Relaxed structures: PNO

In PNO, every P atom was replaced by As or Sb. Each began in the structure of PNO, and the atoms and the lattice relaxed within its symmetry.

PNO (Cc), relaxed in HSE06 (VASP):
{"group": "Cc", "cell": {"a": 6.619, "b": 6.626, "c": 4.635, "beta": 131.05}, "sites": [["N", "4a", 0.3026, 0.1857, 0.2487], ["O", "4a", 0.4339, 0.4442, 0.752], ["P", "4a", 0.4997, 0.3602, 0.5001]]}

PNO (Cc), relaxed in PBEsol (VASP):
{"group": "Cc", "cell": {"a": 6.594, "b": 6.602, "c": 4.636, "beta": 130.86}, "sites": [["N", "4a", 0.3075, 0.1801, 0.2486], ["O", "4a", 0.4285, 0.4394, 0.7522], ["P", "4a", 0.0001, 0.1402, 0]]}

PNO (Cc), relaxed in AM05 (SIESTA):
{"group": "Cc", "cell": {"a": 6.496, "b": 6.511, "c": 4.629, "beta": 130.57}, "sites": [["N", "4a", 0.317, 0.1696, 0.2498], ["O", "4a", 0.4187, 0.4318, 0.7509], ["P", "4a", 0.0005, 0.1404, 0.0002]]}

AsNO (Cc), relaxed in HSE06 (VASP):
{"group": "Cc", "cell": {"a": 7.057, "b": 7.091, "c": 4.935, "beta": 132.31}, "sites": [["As", "4a", 0.4993, 0.3582, 0.5001], ["N", "4a", 0.3241, 0.1599, 0.2566], ["O", "4a", 0.4127, 0.4343, 0.7441]]}

AsNO (Cc), relaxed in PBEsol (VASP):
{"group": "Cc", "cell": {"a": 7.089, "b": 7.119, "c": 4.911, "beta": 132.8}, "sites": [["As", "4a", 0.4996, 0.3582, 0.4999], ["N", "4a", 0.3291, 0.1542, 0.2548], ["O", "4a", 0.4074, 0.4279, 0.746]]}

SbNO (Cc), relaxed in HSE06 (VASP):
{"group": "Cc", "cell": {"a": 7.947, "b": 7.856, "c": 5.427, "beta": 132.52}, "sites": [["N", "4a", 0.3215, 0.1559, 0.2567], ["O", "4a", 0.4155, 0.4404, 0.7417], ["Sb", "4a", 0.4992, 0.3555, 0.5024]]}

SbNO (Cc), relaxed in PBEsol (VASP):
{"group": "Cc", "cell": {"a": 7.702, "b": 7.849, "c": 5.265, "beta": 130.74}, "sites": [["N", "4a", 0.1768, 0.3498, 0.5982], ["O", "4a", 0.0876, 0.071, 0.928], ["Sb", "4a", 0.4994, 0.3547, 0.0021]]}

SbNO (Cc), relaxed in AM05 (SIESTA) (doubtful: it relaxed to a cell whose proportions differ from the given one's by over 8%):
{"group": "Cc", "cell": {"a": 7.486, "b": 8.077, "c": 5.088, "beta": 129.0}, "sites": [["N", "4a", 0.1758, 0.3498, 0.5862], ["O", "4a", 0.0868, 0.0783, 0.9438], ["Sb", "4a", 0.0012, 0.146, 0.4984]]}

AsNO (Cc), held on the lattice of PNO, relaxed in HSE06 (VASP):
{"group": "Cc", "cell": {"a": 6.62, "b": 6.626, "c": 4.635, "beta": 131.05}, "sites": [["As", "4a", 0.001, 0.1433, 0.0005], ["N", "4a", 0.3377, 0.1421, 0.2458], ["O", "4a", 0.3974, 0.4134, 0.7545]]}

AsNO (Cc), held on the lattice of PNO, relaxed in PBEsol (VASP):
{"group": "Cc", "cell": {"a": 6.594, "b": 6.602, "c": 4.636, "beta": 130.86}, "sites": [["As", "4a", 0.0014, 0.1436, 0.0002], ["N", "4a", 0.3431, 0.1358, 0.2449], ["O", "4a", 0.3917, 0.4077, 0.7557]]}
